Relaxed structures: Si3C2Ge

Biaxial strain was applied to Si3C2Ge in the (010) plane. Positive strain is tensile. Indices refer to the conventional cell of the ordered crystal (Pmm2). The atoms and the rest of the lattice relaxed, so that the only stress is the imposed one.

Si3C2Ge (Pmm2), -0.8% biaxial strain in the (010) plane, relaxed in PBEsol (GPAW) (doubtful: the k-mesh, or the interpolation on it, may be too coarse):
{"group": "Pmm2", "cell": {"a": 3.064, "b": 10.63, "c": 4.767}, "sites": [["C", "1a", 0, 0, 0.9898], ["C", "1d", 0.5, 0.5, 0.486], ["C", "2g", 0, 0.3598, 0.9857], ["Ge", "2h", 0.5, 0.1816, 0.4775], ["Si", "1b", 0, 0.5, 0.7238], ["Si", "1c", 0.5, 0, 0.2101], ["Si", "2g", 0, 0.1797, 0.8629], ["Si", "2h", 0.5, 0.3675, 0.219]]}

Si3C2Ge (Pmm2), +0.8% biaxial strain in the (010) plane, relaxed in PBEsol (GPAW) (doubtful: the k-mesh, or the interpolation on it, may be too coarse):
{"group": "Pmm2", "cell": {"a": 3.114, "b": 10.523, "c": 4.844}, "sites": [["C", "1a", 0, 0, 0.9941], ["C", "1d", 0.5, 0.5, 0.4869], ["C", "2g", 0, 0.3593, 0.9877], ["Ge", "2h", 0.5, 0.1809, 0.4805], ["Si", "1b", 0, 0.5, 0.723], ["Si", "1c", 0.5, 0, 0.2084], ["Si", "2g", 0, 0.1793, 0.8577], ["Si", "2h", 0.5, 0.3668, 0.2178]]}

Si3C2Ge (Pmm2), +1.6% biaxial strain in the (010) plane, relaxed in PBEsol (GPAW) (doubtful: the k-mesh, or the interpolation on it, may be too coarse):
{"group": "Pmm2", "cell": {"a": 3.138, "b": 10.456, "c": 4.883}, "sites": [["C", "1a", 0, 0, 0.9964], ["C", "1d", 0.5, 0.5, 0.4872], ["C", "2g", 0, 0.3587, 0.9887], ["Ge", "2h", 0.5, 0.1805, 0.4824], ["Si", "1b", 0, 0.5, 0.7227], ["Si", "1c", 0.5, 0, 0.2078], ["Si", "2g", 0, 0.1788, 0.8546], ["Si", "2h", 0.5, 0.3663, 0.2172]]}

Si3C2Ge (Pmm2), +1.6% biaxial strain in the (010) plane, other dimensions held, relaxed in PBEsol (GPAW) (doubtful: the k-mesh, or the interpolation on it, may be too coarse):
{"group": "Pmm2", "cell": {"a": 3.138, "b": 10.577, "c": 4.883}, "sites": [["C", "1a", 0, 0, 0.9957], ["C", "1d", 0.5, 0.5, 0.487], ["C", "2g", 0, 0.3594, 0.9886], ["Ge", "2h", 0.5, 0.1808, 0.4804], ["Si", "1b", 0, 0.5, 0.7232], ["Si", "1c", 0.5, 0, 0.208], ["Si", "2g", 0, 0.1794, 0.8563], ["Si", "2h", 0.5, 0.3668, 0.2178]]}
